Relaxed structures: PdNiSn2

Films of PdNiSn2 with (100) faces were cut to different thicknesses. Each has the bulk's composition, and bare surfaces. Indices refer to the conventional cell of the ordered crystal (Pmn21). The in-plane lattice was held at the bulk's, and all atoms relaxed.

The (100) surface of PdNiSn2 (Pmn21), 3.9 Å film, relaxed in PBEsol (VASP):
8
Lattice="6.0797 0 0 0 6.0334 0 0 0 14.9262" pbc="T T F"
Sn 5.616 3.115 5.946
Sn 3.355 0.456 6.676
Pd 1.927 4.174 6.696
Ni 1.262 1.679 7.257
Ni 4.302 4.355 7.669
Pd 4.967 1.859 8.23
Sn 0.315 5.577 8.25
Sn 2.576 2.919 8.98

The (100) surface of PdNiSn2 (Pmn21), 5.8 Å film, relaxed in PBEsol (VASP):
12
Lattice="6.0797 0 0 0 6.0334 0 0 0 16.8523" pbc="T T F"
Sn 3.449 0.411 6.515
Sn 5.487 3.413 6.545
Pd 1.939 4.309 6.497
Ni 1.13 1.504 6.832
Pd 4.984 1.501 8.426
Sn 2.592 2.716 8.426
Ni 4.231 4.688 8.426
Sn 0.661 5.599 8.426
Ni 1.13 1.504 10.02
Sn 3.449 0.411 10.337
Sn 5.487 3.413 10.308
Pd 1.939 4.309 10.355

The (100) surface of PdNiSn2 (Pmn21), 7.7 Å film, relaxed in PBEsol (VASP):
16
Lattice="6.0797 0 0 0 6.0334 0 0 0 18.7785" pbc="T T F"
Sn 3.396 0.486 6.42
Sn 5.449 3.498 6.47
Pd 2.025 4.241 6.577
Ni 1.128 1.626 6.808
Pd 4.953 1.524 8.332
Ni 4.173 4.689 8.338
Sn 0.693 5.691 8.353
Sn 2.501 2.652 8.616
Sn 5.541 3.381 10.162
Sn 3.733 0.343 10.426
Ni 1.133 1.344 10.44
Pd 1.913 4.509 10.446
Ni 4.168 4.407 11.97
Pd 5.065 1.792 12.202
Sn 2.409 2.536 12.309
Sn 0.356 5.548 12.358
